Relaxed structures: BeGeAs2

In BeGeAs2, one Be atom in 7 was replaced by B or Ga. All runs used one cell of 28 atoms, in which the atoms and the lattice relaxed.

B substituting for Be in BeGeAs2 (R3m), 1 in 7, relaxed in PBE (GPAW):
{"group": "R3", "cell": {"a": 10.186, "c": 18.914}, "sites": [["As", "3a", 0, 0, 0.364], ["As", "3a", 0, 0, 0.8891], ["As", "9b", 0.0442, 0.225, 0.029], ["As", "9b", 0.0453, 0.2366, 0.5509], ["As", "9b", 0.1411, 0.7127, 0.8863], ["As", "9b", 0.1477, 0.7197, 0.365], ["B", "3a", 0, 0, 0.0045], ["Be", "9b", 0.0545, 0.2414, 0.6734], ["Be", "9b", 0.1401, 0.7147, 0.0083], ["Ge", "3a", 0, 0, 0.492], ["Ge", "9b", 0.0455, 0.2339, 0.1599], ["Ge", "9b", 0.1424, 0.7155, 0.4942]]}

Ga substituting for Be in BeGeAs2 (R3m), 1 in 7, relaxed in PBE (GPAW):
{"group": "R3", "cell": {"a": 10.338, "c": 19.069}, "sites": [["As", "3a", 0, 0, 0.364], ["As", "3a", 0, 0, 0.8769], ["As", "9b", 0.0493, 0.2371, 0.552], ["As", "9b", 0.0517, 0.2567, 0.034], ["As", "9b", 0.1418, 0.7134, 0.3634], ["As", "9b", 0.1426, 0.7148, 0.8844], ["Be", "9b", 0.046, 0.2329, 0.6743], ["Be", "9b", 0.1419, 0.7088, 0.0069], ["Ga", "3a", 0, 0, 0.0104], ["Ge", "3a", 0, 0, 0.4927], ["Ge", "9b", 0.0485, 0.2408, 0.1623], ["Ge", "9b", 0.1401, 0.7154, 0.4914]]}
